Tetragonal TaNb4CrN6 from first principles

The starting structure is that of NbN (Fm-3m), with 1/6 of the Nb replaced by Cr and 1/6 of the Nb replaced by Ta in one ordered arrangement.

Method
Structure relaxed by PBEsol in the program Quantum ESPRESSO. Relaxed separately: the machine-learned potential PET-OMat-S.

Computing times, on virtual CPUs of a shared server
Method | k-points | One run
PBEsol (Quantum ESPRESSO) | 10×10×3 | 3.2 min on 8 CPUs
r2SCAN (VASP) | 10×10×3 | not given
PET-OMat-S | n/a | under 1 s on 1 CPU
One run is the wall time to compute the 12-atom cell from scratch, at fixed geometry with those k-points, plus any analysis of its bands, orbitals and charges, which differs between methods.

A machine-learned potential finds that this structure, once disturbed, distorts and gains at least 21 meV per atom. The density of states is a broadened average over interpolated bands, and can be 20% or more from the value at the Fermi level itself. The properties listed below are for a state without spin. A further run found that under PBEsol a magnetic state lies lower, so the missing moment comes from the set-up and isn't that functional's prediction.

Structure
The crystal is tetragonal (P4/mmm). Its primitive cell in fractional coordinates:
a, b, c = 3.065, 3.065, 12.969 Å; α, β, γ = 90°, 90°, 90°
N 0 0 0.6573
N 0.5 0.5 0.8328
N 0 0 0
N 0.5 0.5 0.1672
N 0 0 0.3427
N 0.5 0.5 0.5
Cr 0 0 0.5
Nb 0 0 0.8262
Nb 0 0 0.1738
Nb 0.5 0.5 0.3421
Nb 0.5 0.5 0.6579
Ta 0.5 0.5 0

Stability
At 0 K, PET-OMat-S finds it unstable, with imaginary vibration at the zone centre (down to 160i cm⁻¹).

Properties
Method | Formation energy (eV/atom) | Volume per atom (Å³) | Bulk modulus (GPa) | Density of states within 0.4 eV of E_F (states/eV per atom)
PBEsol | −1.047 | 10.15 | n/a | 0.58
PET-OMat-S | −0.857 | 10.77 | 266 | n/a

It has no band gap in PBEsol, and the states at the Fermi level are mainly Cr d and Nb d.